Computed properties of HfIrAl2 (Cmcm)

The starting structure is a calculated one from the Alexandria database (agm002248154).

Method
The geometry is from r2SCAN (our DFT code, 500 eV cutoff) under symmetry constraints. Single-point runs followed with the hybrid HSE06 (our DFT code). Values from PBEsol (our DFT code) and the machine-learned potential PET-OMat-S follow a separate relaxation.

Computing times, on virtual CPUs of a shared AMD EPYC server
Method | k-points | One run
r2SCAN (our DFT code) | 9×9×5 | 58 s on 1 CPU
r2SCAN (VASP) | 9×9×5 | not given
PBEsol (our DFT code) | 9×9×5 | 31 s on 1 CPU
rMS-RPBEl (VASP) | 9×9×5 | not given
r2SCAN+SOC (our DFT code) | 9×9×5 | 71 s on 2 CPUs
HSE06 (our DFT code) | 9×9×5 | 53 s on 8 CPUs
PET-OMat-S | n/a | under 1 s on 1 CPU
One run is the wall time to compute the 8-atom cell from scratch, at fixed geometry with those k-points, plus any analysis of its bands, orbitals and charges, which differs between methods.

HSE06 tends to make a metal's bands too wide and its moments too large, so a GGA is often nearer to measurement. The density of states is a broadened average over interpolated bands, and can be 20% or more from the value at the Fermi level itself.

Properties
Property | r2SCAN | HSE06 | PBEsol | PET-OMat-S
Formation energy (eV/atom) | −0.841 | n/a | −0.746 | −0.776
Volume per atom (Å³) | 16.77 | n/a | 16.60 | 16.98
Bulk modulus (GPa) | n/a | n/a | 156 | 145
Density of states at E_F (states/eV per atom) | 0.40 | 0.32 | 0.45 | n/a
Shear modulus (GPa) | n/a | n/a | 66 | 64
Debye temperature from elasticity (K) | n/a | n/a | 326 | 321
Highest phonon at Γ (cm⁻¹) | n/a | n/a | 389 | 379

It has no band gap in r2SCAN, and the states at the Fermi level are mainly Hf d and Ir d. It has none in HSE06 either.

Stability
At 0 K, PBEsol finds no imaginary vibration at the zone centre.

Structure
Orthorhombic, Cmcm (No. 63), with a = 4.128 Å, b = 9.598 Å, c = 6.770 Å
Al 8f (0, 0.639, 0.051)
Hf 4c (0, 0.074, 3/4)
Ir 4c (0, 0.210, 1/4)